Ta3Al5 (Cmmm)

The starting structure is a calculated one from the Alexandria database (agm003260877).

Structure relaxed by r2SCAN in our DFT code. Also run on that structure: the hybrid HSE06 (our DFT code). Relaxed separately: PBEsol (our DFT code).

Computing times, on virtual CPUs of a shared AMD EPYC server
Method | k-points | One run
r2SCAN (our DFT code) | 6×6×10 | 39 s on 1 CPU
PBEsol (our DFT code) | 6×6×10 | 31 s on 1 CPU
MS2 (VASP) | 6×6×10 | not given
HSE06 (our DFT code) | 5×5×8 | 57 s on 2 CPUs
One run is the wall time to compute the 8-atom cell from scratch, at fixed geometry with those k-points, plus any analysis of its bands, orbitals and charges, which differs between methods.

The resistivity is only the part that phonons cause in a perfect, ordered crystal, by the Boltzmann equation with harmonic phonons and no thermal expansion. In tests, half of 74 compounds measured 1.1 to 2 times r2SCAN's value, or 1.2 to 2.1 times PBEsol's, in part from their defects. A quarter measured more, carbides often several times as much, and a few about a third less than was computed. Spin-orbit coupling is left out, and can matter with Ta: in tests with Ta, W, Re, Ir and Pt, leaving it out put the resistivity 4 to 36% low. The mean over directions is the inverse of the mean conductivity, and is near a polycrystal's value. HSE06 tends to make a metal's bands too wide and its moments too large, so a GGA is often nearer to measurement. The density of states is a broadened average over interpolated bands, and can be 20% or more from the value at the Fermi level itself.

Orthorhombic, Cmmm (No. 65), with a = 8.102 Å, b = 8.408 Å, c = 3.801 Å
Al 2b (0, 1/2, 0), 4e (1/4, 1/4, 0), 4j (0, 0.245, 1/2)
Ta 2a (0, 0, 0), 4h (0.261, 0, 1/2)

Formation energy (eV/atom): r2SCAN gives −0.267, PBEsol gives −0.221
Volume per atom (Å³): r2SCAN gives 16.18, PBEsol gives 16.05
Resistivity from phonons at 300 K (mean over directions), in μΩ cm: r2SCAN gives 21.1, PBEsol gives 22.3
Bulk modulus (GPa): PBEsol gives 149
Density of states at E_F (states/eV per atom): r2SCAN gives 0.44, HSE06 gives 0.37, PBEsol gives 0.49

It has no band gap in r2SCAN, and the states at the Fermi level are mainly Ta d. It has none in HSE06 either. The force field EAM has no result, as it relaxes the crystal to another structure.

At 0 K, r2SCAN finds no imaginary vibration in a supercell of 128 atoms.